Crystal record: SrS4 (P2/m)

SrS4 was derived from CaO4 (P2/m) by replacing Ca by Sr, then replacing O by S.

Method
Our DFT code relaxed the cell in r2SCAN, with our DFT code's soft PAW datasets, plane waves to 500 eV, Gaussian smearing of 0.1 eV. A copy was also relaxed with the hybrid HSE06 (our DFT code) and PBEsol (our DFT code).

Computing times, on virtual CPUs of a shared AMD EPYC server
Method | k-points | One run
r2SCAN (our DFT code) | 10×9×6 | 65 s on 1 CPU
r2SCAN (VASP) | 10×9×6 | not given
PBEsol (our DFT code) | 10×9×6 | 33 s on 1 CPU
r2SCAN+rVV10 (VASP) | 10×9×6 | not given
TM (VASP) | 10×9×6 | not given
HSE06 (our DFT code) | 8×7×5 | 65 s on 2 CPUs
One run is the wall time to compute the 5-atom cell from scratch, at fixed geometry with those k-points, plus any analysis of its bands, orbitals and charges, which differs between methods.

The cell's proportions changed by 25% as it relaxed. A machine-learned potential finds that this structure, once disturbed, distorts and gains at least 72 meV per atom. The formation energy's elemental references include the S8 molecule. HSE06 tends to make a metal's bands too wide and its moments too large, so a GGA is often nearer to measurement. The density of states is a broadened average over interpolated bands, and can be 20% or more from the value at the Fermi level itself.

Properties
Property | Method and value
Formation energy (eV/atom) | r2SCAN gives −0.807, HSE06 gives −0.639, PBEsol gives −0.720
Volume per atom (Å³) | r2SCAN gives 25.12, HSE06 gives 26.53, PBEsol gives 23.36
Bulk modulus (GPa) | HSE06 gives 17, PBEsol gives 33
Density of states at E_F (states/eV per atom) | r2SCAN gives 0.43, HSE06 gives 0.29, PBEsol gives 0.35

It has no band gap in r2SCAN, and the states at the Fermi level are mainly S p. It has none in HSE06 either. With 13×12×7 k-points in place of 10×9×6, r2SCAN gives a density of states at E_F of 0.48 states/eV per atom. The hybrid HSE06 in the program VASP has no result, as it failed a test of convergence.

Stability
Local-orbital PBEsol in the program CP2K and the machine-learned potential MACE-MPA-0 relax the crystal into a higher symmetry, or very nearly so.

Structure
data_SrS4
_symmetry_space_group_name_H-M 'P2/m'
_symmetry_Int_Tables_number 10
_cell_length_a 3.938
_cell_length_b 4.137
_cell_length_c 7.834
_cell_angle_alpha 90
_cell_angle_beta 100.23
_cell_angle_gamma 90
loop_
_atom_site_label
_atom_site_fract_x
_atom_site_fract_y
_atom_site_fract_z
S1 0.191 0 0.4348
S2 0.5484 0.5 0.1373
Sr1 0 0 0